Relaxed structures: Au2In

In Au2In at 10 GPa, every Au atom was replaced by Cu or Ag. Each began in the structure of Au2In, and the atoms and the lattice relaxed at 10 GPa within its symmetry.

Cu2In (P63/mmc), at 10 GPa, relaxed in r2SCAN (VASP):
{"group": "P6_3/mmc", "cell": {"a": 4.312, "c": 5.168}, "sites": [["Cu", "2a", 0, 0, 0], ["Cu", "2c", "1/3", "2/3", 0.25], ["In", "2d", "1/3", "2/3", 0.75]]}

Cu2In (P63/mmc), at 10 GPa, relaxed in PBE (VASP):
{"group": "P6_3/mmc", "cell": {"a": 4.357, "c": 5.221}, "sites": [["Cu", "2a", 0, 0, 0], ["Cu", "2c", "1/3", "2/3", 0.25], ["In", "2d", "1/3", "2/3", 0.75]]}

Ag2In (P63/mmc), at 10 GPa, relaxed in r2SCAN (VASP) (doubtful):
{"group": "P6_3/mmc", "cell": {"a": 4.643, "c": 5.601}, "sites": [["Ag", "2a", 0, 0, 0], ["Ag", "2c", "1/3", "2/3", 0.25], ["In", "2d", "1/3", "2/3", 0.75]]}
